Computed properties of Ga2Ge2O7 (C2/m)

Ga2Ge2O7 was derived from Sc2Ge2O7 (C2/m) by replacing Sc by Ga.

Our DFT code relaxed the cell in HSE06, with our DFT code's soft PAW datasets, plane waves to 420 eV, Gaussian smearing of 0.02 eV. That geometry also served for the hybrid SCAN0 (VASP). A copy was also relaxed with r2SCAN (our DFT code) and the machine-learned potential SevenNet-0.

Computing times, on virtual CPUs of a shared AMD EPYC server
Method | k-points | One run
HSE06 (our DFT code) | 5×5×5 | 1.8 min on 2 CPUs
HSE06 (VASP) | 3×3×3 | not given
r2SCAN (our DFT code) | 5×5×5 | 32 s on 1 CPU
r2SCAN (our DFT code, second run) | 5×5×5 | 60 s on 2 CPUs
SCAN0 (VASP) | 3×3×3 | not given
HSE06+BSE (VASP) | 5×5×5 | not given
SevenNet-0 | n/a | under 1 s on 1 CPU
One run is the wall time to compute the 11-atom cell from scratch, at fixed geometry with those k-points, plus any analysis of its bands, orbitals and charges, which differs between methods. Semilocal runs correct the energies, forces and stresses of HSE06 (VASP) for a coarse k-mesh, and a single run's time leaves them out. The time of a method with +BSE in its name includes its semilocal bands and screening, but not the run whose gap it borrows.

The SCAN0 k-mesh misses a band edge, which was reached by a step of 0.11 eV along the r2SCAN bands. SCAN0 is a global hybrid on the meta-GGA SCAN. SCAN0 typically makes a semiconductor's gap 0.7 eV too wide.

{"space_group": "C2/m (No. 12)", "abc_angstrom": [6.095, 8.477, 4.891], "angles": [90, 101.58, 90], "sites": [["O", "2c", 0, 0, 0.5], ["O", "4i", 0.5706, 0, 0.2662], ["O", "8j", 0.2357, 0.176, 0.1999], ["Ga", "4g", 0, 0.3088, 0], ["Ge", "4i", 0.2494, 0, 0.3935]]}

Ga has 6 O at 1.93 to 2.07 Å; Ge has 5 O at 1.70 to 2.17 Å.

At 0 K, PBEsol in our DFT code finds it unstable, with imaginary vibration at the zone centre (down to 27i cm⁻¹).

Property | Method and value
Band gap (eV) | HSE06 gives 4.47, r2SCAN gives 3.32, SCAN0 gives 5.56
Formation energy (eV/atom) | HSE06 gives −1.749, r2SCAN gives −1.858, SevenNet-0 gives −1.719
Volume per atom (Å³) | HSE06 gives 11.25, r2SCAN gives 11.24, SevenNet-0 gives 11.72
Bulk modulus (GPa) | SevenNet-0 gives 152
Harmonic-mean electron mass (m_e) | r2SCAN gives 0.281
Harmonic-mean hole mass (m_e) | r2SCAN gives 1.85
Shear modulus (GPa) | SevenNet-0 gives 46
Debye temperature from elasticity (K) | SevenNet-0 gives 443

In HSE06 the gap is indirect; the conduction edge is mainly Ga s, O s and Ge s. Excitons were added by the Bethe-Salpeter equation (HSE06+BSE, in VASP), on r2SCAN bands moved rigidly to the gap of HSE06. The equation's k-mesh and limited bands can put its refractive index 5% off, or 10% near the absorption edge. HSE06's gap is often 1 to 3 eV too narrow in a wide-gap crystal, and about 1 eV in a thin film, which puts the excitons too low by as much, and an index up to 15% too high. In HSE06+BSE, the mean refractive index at 589 nm is 1.95.